Relaxed structures: Zn2STe

Shear strain was applied to Zn2STe between [0001] and [1-100]. The strain is the decrease of the right angle between them, in hundredths of a radian. Indices refer to the conventional cell of the ordered crystal (R3m). On the cubic axes of the simpler crystal in which S and Te aren't told apart, [0001] is of the type <111> and [1-100] is of the type <211>. Only the atoms relaxed in the strained cells.

Zn2STe (R3m), relaxed in r2SCAN+rVV10:
{"group": "R3m", "cell": {"a": 4.057, "c": 39.717}, "sites": [["S", "3a", 0, 0, 0.183], ["S", "3a", 0, 0, 0.4414], ["Te", "3a", 0, 0, 0.6922], ["Te", "3a", 0, 0, 0.9341], ["Zn", "3a", 0, 0, 0.2412], ["Zn", "3a", 0, 0, 0.5001], ["Zn", "3a", 0, 0, 0.7584], ["Zn", "3a", 0, 0, 0.9996]]}

Zn2STe (R3m), +1.8% shear strain between [0001] and [1-100], relaxed in HSE06:
{"group": "Cm", "cell": {"a": 7.098, "b": 4.098, "c": 13.551, "beta": 99.02}, "sites": [["S", "2a", 0.1826, 0, 0.5495], ["S", "2a", 0.442, 0, 0.3242], ["Te", "2a", 0.1915, 0.5, 0.0764], ["Te", "2a", 0.432, 0.5, 0.8024], ["Zn", "2a", 0.0001, 0.5, 0.4999], ["Zn", "2a", 0.0009, 0, 0.9989], ["Zn", "2a", 0.2411, 0, 0.7242], ["Zn", "2a", 0.2597, 0.5, 0.2746]]}

Zn2STe (R3m), +1.8% shear strain between [0001] and [1-100], relaxed in PBEsol:
{"group": "Cm", "cell": {"a": 7.008, "b": 4.046, "c": 13.378, "beta": 99.02}, "sites": [["S", "2a", 0.1823, 0, 0.549], ["S", "2a", 0.4421, 0, 0.3241], ["Te", "2a", 0.1915, 0.5, 0.0767], ["Te", "2a", 0.4319, 0.5, 0.8025], ["Zn", "2a", 0.0003, 0.5, 0.5003], ["Zn", "2a", 0.0008, 0, 0.9986], ["Zn", "2a", 0.2409, 0, 0.7236], ["Zn", "2a", 0.2602, 0.5, 0.2752]]}

Zn2STe (R3m), +1.8% shear strain between [0001] and [1-100], relaxed in r2SCAN:
{"group": "Cm", "cell": {"a": 7.063, "b": 4.078, "c": 13.463, "beta": 99.04}, "sites": [["S", "2a", 0.1825, 0, 0.5493], ["S", "2a", 0.442, 0, 0.3243], ["Te", "2a", 0.1914, 0.5, 0.0764], ["Te", "2a", 0.432, 0.5, 0.8022], ["Zn", "2a", 0.0002, 0.5, 0.5001], ["Zn", "2a", 0.0008, 0, 0.9988], ["Zn", "2a", 0.2412, 0, 0.724], ["Zn", "2a", 0.2598, 0.5, 0.2749]]}

Zn2STe (R3m), +1.8% shear strain between [0001] and [1-100], relaxed in r2SCAN+rVV10:
{"group": "Cm", "cell": {"a": 7.028, "b": 4.057, "c": 13.404, "beta": 99.03}, "sites": [["S", "2a", 0.1823, 0, 0.549], ["S", "2a", 0.4421, 0, 0.3242], ["Te", "2a", 0.1915, 0.5, 0.0766], ["Te", "2a", 0.4319, 0.5, 0.8023], ["Zn", "2a", 0.0003, 0.5, 0.5003], ["Zn", "2a", 0.0009, 0, 0.9987], ["Zn", "2a", 0.241, 0, 0.7237], ["Zn", "2a", 0.2601, 0.5, 0.2751]]}

Zn2STe (R3m), +3.6% shear strain between [0001] and [1-100], relaxed in HSE06:
{"group": "Cm", "cell": {"a": 7.099, "b": 4.098, "c": 13.511, "beta": 98.02}, "sites": [["S", "2a", 0.182, 0, 0.5495], ["S", "2a", 0.4426, 0, 0.3242], ["Te", "2a", 0.1909, 0.5, 0.0764], ["Te", "2a", 0.4299, 0.5, 0.8025], ["Zn", "2a", 0.0003, 0.5, 0.4999], ["Zn", "2a", 0.0023, 0, 0.9988], ["Zn", "2a", 0.2409, 0, 0.7242], ["Zn", "2a", 0.2612, 0.5, 0.2746]]}

Zn2STe (R3m), +3.6% shear strain between [0001] and [1-100], relaxed in PBEsol:
{"group": "Cm", "cell": {"a": 7.009, "b": 4.046, "c": 13.338, "beta": 98.02}, "sites": [["S", "2a", 0.1816, 0, 0.549], ["S", "2a", 0.4427, 0, 0.3241], ["Te", "2a", 0.1908, 0.5, 0.0768], ["Te", "2a", 0.4297, 0.5, 0.8025], ["Zn", "2a", 0.0006, 0.5, 0.5003], ["Zn", "2a", 0.0022, 0, 0.9986], ["Zn", "2a", 0.2406, 0, 0.7236], ["Zn", "2a", 0.2619, 0.5, 0.2751]]}

Zn2STe (R3m), +3.6% shear strain between [0001] and [1-100], relaxed in r2SCAN:
{"group": "Cm", "cell": {"a": 7.064, "b": 4.078, "c": 13.423, "beta": 98.03}, "sites": [["S", "2a", 0.1818, 0, 0.5493], ["S", "2a", 0.4426, 0, 0.3243], ["Te", "2a", 0.1907, 0.5, 0.0764], ["Te", "2a", 0.43, 0.5, 0.8023], ["Zn", "2a", 0.0004, 0.5, 0.5001], ["Zn", "2a", 0.0021, 0, 0.9987], ["Zn", "2a", 0.241, 0, 0.724], ["Zn", "2a", 0.2614, 0.5, 0.2748]]}

Zn2STe (R3m), +3.6% shear strain between [0001] and [1-100], relaxed in r2SCAN+rVV10:
{"group": "Cm", "cell": {"a": 7.029, "b": 4.057, "c": 13.364, "beta": 98.03}, "sites": [["S", "2a", 0.1815, 0, 0.549], ["S", "2a", 0.4426, 0, 0.3242], ["Te", "2a", 0.1909, 0.5, 0.0767], ["Te", "2a", 0.4297, 0.5, 0.8024], ["Zn", "2a", 0.0005, 0.5, 0.5003], ["Zn", "2a", 0.0023, 0, 0.9986], ["Zn", "2a", 0.2408, 0, 0.7237], ["Zn", "2a", 0.2618, 0.5, 0.2751]]}

Zn2STe (R3m), +5.4% shear strain between [0001] and [1-100], relaxed in HSE06:
{"group": "Cm", "cell": {"a": 7.1, "b": 4.098, "c": 13.471, "beta": 97.01}, "sites": [["S", "2a", 0.1813, 0, 0.5495], ["S", "2a", 0.4431, 0, 0.3242], ["Te", "2a", 0.1903, 0.5, 0.0764], ["Te", "2a", 0.4278, 0.5, 0.8025], ["Zn", "2a", 0.0005, 0.5, 0.4999], ["Zn", "2a", 0.0037, 0, 0.9988], ["Zn", "2a", 0.2406, 0, 0.7242], ["Zn", "2a", 0.2628, 0.5, 0.2745]]}

Zn2STe (R3m), +5.4% shear strain between [0001] and [1-100], relaxed in PBEsol:
{"group": "Cm", "cell": {"a": 7.011, "b": 4.046, "c": 13.299, "beta": 97.01}, "sites": [["S", "2a", 0.1808, 0, 0.549], ["S", "2a", 0.4434, 0, 0.3241], ["Te", "2a", 0.1901, 0.5, 0.0768], ["Te", "2a", 0.4274, 0.5, 0.8026], ["Zn", "2a", 0.0008, 0.5, 0.5003], ["Zn", "2a", 0.0035, 0, 0.9985], ["Zn", "2a", 0.2404, 0, 0.7236], ["Zn", "2a", 0.2637, 0.5, 0.2751]]}

Zn2STe (R3m), +5.4% shear strain between [0001] and [1-100], relaxed in r2SCAN:
{"group": "Cm", "cell": {"a": 7.065, "b": 4.078, "c": 13.384, "beta": 97.03}, "sites": [["S", "2a", 0.1811, 0, 0.5493], ["S", "2a", 0.4431, 0, 0.3243], ["Te", "2a", 0.19, 0.5, 0.0764], ["Te", "2a", 0.428, 0.5, 0.8023], ["Zn", "2a", 0.0006, 0.5, 0.5002], ["Zn", "2a", 0.0034, 0, 0.9987], ["Zn", "2a", 0.2409, 0, 0.724], ["Zn", "2a", 0.2629, 0.5, 0.2748]]}

Zn2STe (R3m), +5.4% shear strain between [0001] and [1-100], relaxed in r2SCAN+rVV10:
{"group": "Cm", "cell": {"a": 7.03, "b": 4.057, "c": 13.325, "beta": 97.02}, "sites": [["S", "2a", 0.1807, 0, 0.549], ["S", "2a", 0.4431, 0, 0.3242], ["Te", "2a", 0.1902, 0.5, 0.0767], ["Te", "2a", 0.4276, 0.5, 0.8024], ["Zn", "2a", 0.0006, 0.5, 0.5004], ["Zn", "2a", 0.0037, 0, 0.9986], ["Zn", "2a", 0.2406, 0, 0.7237], ["Zn", "2a", 0.2634, 0.5, 0.2751]]}
